Relaxed structures: Pb3SO6

Sheets with different numbers of (001) layers were taken from layered Pb3SO6, stacked as in the bulk. Each sheet stands free in vacuum, and its atoms and in-plane lattice relaxed.

Pb3SO6 (P21/m), relaxed in rev-vdW-DF2 (VASP):
{"group": "P2_1/m", "cell": {"a": 7.174, "b": 5.812, "c": 8.139, "beta": 103.03}, "sites": [["O", "2e", 0.1535, 0.25, 0.9744], ["O", "2e", 0.1784, 0.25, 0.2779], ["O", "4f", 0.1795, 0.5004, 0.6222], ["O", "4f", 0.4164, 0.0419, 0.1602], ["Pb", "2e", 0.0812, 0.75, 0.3752], ["Pb", "2e", 0.2311, 0.75, 0.8486], ["Pb", "2e", 0.3993, 0.25, 0.5866], ["S", "2e", 0.2899, 0.25, 0.1403]]}

A sheet of Pb3SO6 (P21/m), 1 layer, relaxed in rev-vdW-DF2 (VASP):
20
Lattice="5.7957 0 0 0 7.1788 0 0 0 21.3344" pbc="T T F"
O 3.139 4.128 7.48
O 5.554 4.128 7.48
O 4.347 6.264 7.45
Pb 4.347 1.603 7.672
S 4.347 4.878 7.955
Pb 1.449 3.536 9.343
O 2.905 1.682 9.432
O 5.789 1.682 9.432
O 4.347 4.878 9.465
Pb 1.449 7.097 9.98
Pb 4.347 1.916 11.355
O 0.007 0.152 11.903
O 2.891 0.152 11.903
O 1.449 4.135 11.869
Pb 4.347 5.477 11.992
S 1.449 4.135 13.38
Pb 1.449 0.231 13.662
O 1.449 2.748 13.884
O 0.242 4.885 13.854
O 2.656 4.885 13.854

A sheet of Pb3SO6 (P21/m), 2 layers, relaxed in rev-vdW-DF2 (VASP):
40
Lattice="5.8064 0 0 0 7.1059 0 0 0 29.2621" pbc="T T F"
O 4.355 6.163 6.708
Pb 4.355 2.004 7.838
O 3.154 4.368 7.922
O 5.556 4.368 7.922
S 4.355 5.284 7.864
O 4.355 6.156 9.116
O 0.009 1.916 9.576
O 2.894 1.916 9.576
Pb 1.452 0.02 9.693
Pb 1.452 3.594 9.857
Pb 4.355 5.261 11.412
Pb 4.355 1.671 11.587
O 0.013 6.933 11.631
O 2.89 6.933 11.631
O 1.452 2.557 12.399
O 0.243 4.439 13.417
O 2.66 4.439 13.417
Pb 1.452 7.021 13.45
S 1.452 3.563 13.532
O 4.355 0.799 14.441
O 1.452 2.831 14.821
S 4.355 0.067 15.73
Pb 4.355 3.715 15.812
O 3.146 6.297 15.845
O 5.563 6.297 15.845
O 4.355 1.073 16.863
O 2.917 3.804 17.631
O 5.793 3.804 17.631
Pb 1.452 1.96 17.675
Pb 1.452 5.475 17.85
Pb 4.355 0.036 19.405
Pb 4.355 3.61 19.569
O 2.912 1.714 19.686
O 5.797 1.714 19.686
O 1.452 4.581 20.146
O 0.251 6.369 21.341
O 2.653 6.369 21.341
Pb 1.452 1.627 21.424
S 1.452 5.452 21.398
O 1.452 4.574 22.555
